ZnNiC2O6 (R-3)

ZnNiC2O6 was derived from CoNiC2O6 (R-3; itself made from CoCO3 by substitution) by replacing Co by Zn.

How was it computed?
PBE: plane-wave DFT (VASP), gave the structure
PET-OMat-S: machine-learned potential, relaxed for itself

Computing times, on virtual CPUs of a shared server
Method | k-points | One run
PBE (VASP) | 8×8×8 | 3 min on 8 CPUs
PET-OMat-S | n/a | under 1 s on 1 CPU
One run is the wall time to compute the 10-atom cell from scratch, at fixed geometry with those k-points, plus any analysis of its bands, orbitals and charges, which differs between methods.

The formation energy's elemental references include diamond-cubic C. The spins were started antiparallel, and another order may lie lower.

What does the calculation predict?
Property | PBE | PET-OMat-S
Band gap (eV) | 1.66 | n/a
Formation energy (eV/atom) | −1.286 | n/a
Spin moment per atom (μB) | 0.20 | n/a
Volume per atom (Å³) | 9.53 | 9.57
Bulk modulus (GPa) | n/a | 121
Harmonic-mean hole mass (m_e) | 2.10 | n/a

In PBE the valence edge is mainly O p and Ni d; the conduction edge is mainly Ni d.

What is known of its stability?
At 0 K, PET-OMat-S finds no imaginary vibration in a supercell of 80 atoms.

Where are the atoms?
{"space_group": "R-3 (No. 148, hexagonal axes)", "abc_angstrom": [4.68, 4.68, 15.07], "angles": [90, 90, 120], "sites": [["C", "6c", 0, 0, 0.2516], ["O", "18f", 0.3868, 0.0585, 0.082], ["Zn", "3b", 0, 0, 0.5], ["Ni", "3a", 0, 0, 0]]}

Zn has 6 O at 2.14 Å; Ni has 6 O at 2.09 Å; C has 3 O at 1.30 Å.